Relaxed structures: Mg9InSn2

One point defect at a time was put into Mg9InSn2: In-on-Sn antisite; Sn interstitial; H interstitial. The perfect cell has 24 atoms. Its lattice was held, and the atoms relaxed.

A neutral In-on-Sn antisite in Mg9InSn2 (P4/mmm), 24-atom cell, relaxed in r2SCAN:
{"group": "I4mm", "cell": {"a": 6.307, "c": 26.707}, "sites": [["In", "2a", 0, 0, 0.1665], ["In", "2a", 0, 0, 0.5008], ["In", "2a", 0, 0, 0.9995], ["Mg", "4b", 0, 0.5, 0.0001], ["Mg", "4b", 0, 0.5, "1/6"], ["Mg", "4b", 0, 0.5, 0.3332], ["Mg", "8c", 0.2491, 0.2491, 0.2496], ["Mg", "8c", 0.2493, 0.2493, 0.0835], ["Mg", "8c", 0.2499, 0.2499, 0.4169], ["Sn", "2a", 0, 0, 0.3339], ["Sn", "2a", 0, 0, 0.6669], ["Sn", "2a", 0, 0, 0.8325]]}

A neutral In-on-Sn antisite in Mg9InSn2 (P4/mmm), 24-atom cell, relaxed in PBEsol:
{"group": "I4mm", "cell": {"a": 6.289, "c": 26.685}, "sites": [["In", "2a", 0, 0, 0.1665], ["In", "2a", 0, 0, 0.5008], ["In", "2a", 0, 0, 0.9995], ["Mg", "4b", 0, 0.5, 0.0001], ["Mg", "4b", 0, 0.5, 0.1667], ["Mg", "4b", 0, 0.5, 0.3332], ["Mg", "8c", 0.2491, 0.2491, 0.2497], ["Mg", "8c", 0.2492, 0.2492, 0.0835], ["Mg", "8c", 0.25, 0.25, 0.4169], ["Sn", "2a", 0, 0, 0.334], ["Sn", "2a", 0, 0, 0.6668], ["Sn", "2a", 0, 0, 0.8325]]}

A neutral Sn interstitial in Mg9InSn2 (P4/mmm), 24-atom cell, relaxed in r2SCAN:
{"group": "I4", "cell": {"a": 6.307, "c": 26.707}, "sites": [["In", "4b", 0, 0.5, 0.0189], ["Mg", "2a", 0, 0, 0.0126], ["Mg", "2a", 0, 0, 0.1785], ["Mg", "2a", 0, 0, 0.3337], ["Mg", "2a", 0, 0, 0.5352], ["Mg", "2a", 0, 0, 0.6749], ["Mg", "2a", 0, 0, 0.8357], ["Mg", "8c", 0.1303, 0.7024, 0.9232], ["Mg", "8c", 0.2403, 0.7574, 0.0985], ["Mg", "8c", 0.2488, 0.7504, 0.7555], ["Sn", "2a", 0, 0, 0.4369], ["Sn", "4b", 0, 0.5, 0.1763], ["Sn", "4b", 0, 0.5, 0.33]]}

A neutral Sn interstitial in Mg9InSn2 (P4/mmm), 24-atom cell, relaxed in PBEsol:
{"group": "I4", "cell": {"a": 6.289, "c": 26.685}, "sites": [["In", "4b", 0, 0.5, 0.0185], ["Mg", "2a", 0, 0, 0.0121], ["Mg", "2a", 0, 0, 0.1789], ["Mg", "2a", 0, 0, 0.3345], ["Mg", "2a", 0, 0, 0.5364], ["Mg", "2a", 0, 0, 0.6745], ["Mg", "2a", 0, 0, 0.8356], ["Mg", "8c", 0.1302, 0.7036, 0.9228], ["Mg", "8c", 0.2396, 0.759, 0.0985], ["Mg", "8c", 0.2487, 0.7509, 0.7554], ["Sn", "2a", 0, 0, 0.4383], ["Sn", "4b", 0, 0.5, 0.1764], ["Sn", "4b", 0, 0.5, 0.33]]}

A neutral H interstitial in Mg9InSn2 (P4/mmm), 24-atom cell, relaxed in r2SCAN:
{"group": "I4mm", "cell": {"a": 6.307, "c": 26.707}, "sites": [["H", "2a", 0, 0, 0.4111], ["In", "4b", 0, 0.5, 0.4994], ["Mg", "2a", 0, 0, 0.0004], ["Mg", "2a", 0, 0, 0.1676], ["Mg", "2a", 0, 0, 0.3324], ["Mg", "2a", 0, 0, 0.501], ["Mg", "2a", 0, 0, 0.6666], ["Mg", "2a", 0, 0, 0.8335], ["Mg", "8c", 0.2482, 0.2482, 0.917], ["Mg", "8c", 0.2495, 0.2495, 0.7503], ["Mg", "8c", 0.2495, 0.2495, 0.0833], ["Sn", "4b", 0, 0.5, 0.167], ["Sn", "4b", 0, 0.5, 0.3344]]}

A neutral H interstitial in Mg9InSn2 (P4/mmm), 24-atom cell, relaxed in PBEsol:
{"group": "I4mm", "cell": {"a": 6.289, "c": 26.685}, "sites": [["H", "2a", 0, 0, 0.4119], ["In", "4b", 0, 0.5, 0.4994], ["Mg", "2a", 0, 0, 0.0004], ["Mg", "2a", 0, 0, 0.1675], ["Mg", "2a", 0, 0, 0.3324], ["Mg", "2a", 0, 0, 0.5009], ["Mg", "2a", 0, 0, 0.6666], ["Mg", "2a", 0, 0, 0.8334], ["Mg", "8c", 0.2483, 0.2483, 0.9169], ["Mg", "8c", 0.2495, 0.2495, 0.7503], ["Mg", "8c", 0.2496, 0.2496, 0.0834], ["Sn", "4b", 0, 0.5, 0.1669], ["Sn", "4b", 0, 0.5, 0.3344]]}
